Relaxed structures: NiAl

In NiAl, one Al atom in 16 was replaced by Cr, Mn or Ga. All runs used one cell of 32 atoms, in which the atoms and the lattice relaxed.

Cr substituting for Al in NiAl (Pm-3m), 1 in 16, spin-polarized, relaxed in PBE (VASP):
{"group": "Fm-3m", "cell": {"a": 11.58}, "sites": [["Al", "4b", 0, 0, 0.5], ["Al", "8c", 0.25, 0.25, 0.25], ["Al", "24d", 0, 0.25, 0.25], ["Al", "24e", 0, 0, 0.2478], ["Cr", "4a", 0, 0, 0], ["Ni", "32f", 0.1246, 0.1246, 0.3754], ["Ni", "32f", 0.1261, 0.1261, 0.1261]]}

Mn substituting for Al in NiAl (Pm-3m), 1 in 16, spin-polarized, relaxed in PBE (VASP):
{"group": "Fm-3m", "cell": {"a": 11.576}, "sites": [["Al", "4b", 0, 0, 0.5], ["Al", "8c", 0.25, 0.25, 0.25], ["Al", "24d", 0, 0.25, 0.25], ["Al", "24e", 0, 0, 0.2485], ["Mn", "4a", 0, 0, 0], ["Ni", "32f", 0.1248, 0.1248, 0.3752], ["Ni", "32f", 0.1258, 0.1258, 0.1258]]}

Ga substituting for Al in NiAl (Pm-3m), 1 in 16, relaxed in PBE (VASP):
{"group": "Fm-3m", "cell": {"a": 11.578}, "sites": [["Al", "4b", 0, 0, 0.5], ["Al", "8c", 0.25, 0.25, 0.25], ["Al", "24d", 0, 0.25, 0.25], ["Al", "24e", 0, 0, 0.2507], ["Ga", "4a", 0, 0, 0], ["Ni", "32f", 0.125, 0.125, 0.375], ["Ni", "32f", 0.1253, 0.1253, 0.1253]]}
